Tetragonal Rb3PtO2 from first principles

The starting structure is that of Rb3NiO2 (P4_2/mnm), with Ni replaced by Pt.

We optimised the atoms and lattice with plane-wave PBE in VASP, keeping the symmetry. For comparison we relaxed it with the machine-learned potential SevenNet-0+D3(BJ).

Computing times, on virtual CPUs of a shared server
Method | k-points | One run
PBE (VASP) | 4×4×4 | 3.1 min on 2 CPUs
SevenNet-0+D3(BJ) | n/a | under 1 s on 1 CPU
One run is the wall time to compute the 12-atom cell from scratch, at fixed geometry with those k-points, plus any analysis of its bands, orbitals and charges, which differs between methods.

data_Rb3PtO2
_symmetry_space_group_name_H-M 'P42/mnm'
_symmetry_Int_Tables_number 136
_cell_length_a 6.501
_cell_length_b 6.501
_cell_length_c 7.508
_cell_angle_alpha 90
_cell_angle_beta 90
_cell_angle_gamma 90
loop_
_atom_site_label
_atom_site_fract_x
_atom_site_fract_y
_atom_site_fract_z
O1 0.2115 0.7885 0
Rb1 0 0.5 0.25
Rb2 0 0 0.5
Pt1 0 0 0

Formation energy (eV/atom): PBE gives −0.924, SevenNet-0+D3(BJ) gives −1.014
Volume per atom (Å³): PBE gives 26.44, SevenNet-0+D3(BJ) gives 24.82
Bulk modulus (GPa): PBE gives 27, SevenNet-0+D3(BJ) gives 27
Highest TO phonon at Γ (cm⁻¹): PBE gives 649, SevenNet-0+D3(BJ) gives 601

It has no band gap in PBE.

At 0 K, PBE finds no imaginary vibration at the zone centre, though SevenNet-0+D3(BJ) finds it unstable, with imaginary vibration at the zone centre (down to 59i cm⁻¹).